Relaxed structures: Sc

In pure Sc, one Sc atom in 27 was replaced by Hf or Ta. All runs used one cell of 27 atoms, in which the atoms and the lattice relaxed.

Sc (Fm-3m), relaxed in r2SCAN:
{"group": "Fm-3m", "cell": {"a": 4.648}, "sites": [["Sc", "4a", 0, 0, 0]]}

Sc (Fm-3m), relaxed in r2SCAN+SOC:
{"group": "Fm-3m", "cell": {"a": 4.646}, "sites": [["Sc", "4a", 0, 0, 0]]}

Hf substituting for Sc in Sc (Fm-3m), 1 in 27, relaxed in r2SCAN:
{"group": "Fm-3m", "cell": {"a": 13.914}, "sites": [["Hf", "4a", 0, 0, 0], ["Sc", "24e", 0, 0, 0.3337], ["Sc", "32f", 0.1665, 0.1665, 0.3335], ["Sc", "48h", 0, 0.1637, 0.1637]]}

Hf substituting for Sc in Sc (Fm-3m), 1 in 27, relaxed in PBEsol:
{"group": "Fm-3m", "cell": {"a": 13.636}, "sites": [["Hf", "4a", 0, 0, 0], ["Sc", "24e", 0, 0, 0.3335], ["Sc", "32f", 0.1666, 0.1666, 0.3334], ["Sc", "48h", 0, 0.1641, 0.1641]]}

Hf substituting for Sc in Sc (Fm-3m), 1 in 27, relaxed in r2SCAN+SOC:
{"group": "Fm-3m", "cell": {"a": 13.906}, "sites": [["Hf", "4a", 0, 0, 0], ["Sc", "24e", 0, 0, 0.3338], ["Sc", "32f", 0.1665, 0.1665, 0.3335], ["Sc", "48h", 0, 0.1636, 0.1636]]}

Ta substituting for Sc in Sc (Fm-3m), 1 in 27, relaxed in r2SCAN:
{"group": "Fm-3m", "cell": {"a": 13.86}, "sites": [["Sc", "24e", 0, 0, 0.3335], ["Sc", "32f", 0.1667, 0.1667, 0.3333], ["Sc", "48h", 0, 0.1611, 0.1611], ["Ta", "4a", 0, 0, 0]]}

Ta substituting for Sc in Sc (Fm-3m), 1 in 27, relaxed in PBEsol:
{"group": "Fm-3m", "cell": {"a": 13.589}, "sites": [["Sc", "24e", 0, 0, 0.3334], ["Sc", "32f", 0.1667, 0.1667, 0.3333], ["Sc", "48h", 0, 0.1615, 0.1615], ["Ta", "4a", 0, 0, 0]]}

Ta substituting for Sc in Sc (Fm-3m), 1 in 27, relaxed in r2SCAN+SOC:
{"group": "Fm-3m", "cell": {"a": 13.853}, "sites": [["Sc", "24e", 0, 0, 0.3335], ["Sc", "32f", 0.1666, 0.1666, 0.3334], ["Sc", "48h", 0, 0.1611, 0.1611], ["Ta", "4a", 0, 0, 0]]}
